Relaxed structures: HfWO4

In HfWO4, a fraction x of the Hf atoms was replaced by Ti. Every composition used one cell of 12 atoms with 2 of these sites, and the atoms and the lattice relaxed.

TiWO4 (Pc), relaxed in PBEsol (VASP):
{"group": "Pc", "cell": {"a": 4.897, "b": 4.856, "c": 5.148, "beta": 102.84}, "sites": [["O", "2a", 0.0608, 0.0738, 0.3538], ["O", "2a", 0.4341, 0.4991, 0.9826], ["O", "2a", 0.5717, 0.0002, 0.5183], ["O", "2a", 0.9318, 0.4229, 0.6444], ["Ti", "2a", 0.2853, 0.1894, 0.7052], ["W", "2a", 0.7163, 0.2993, 0.2957]]}
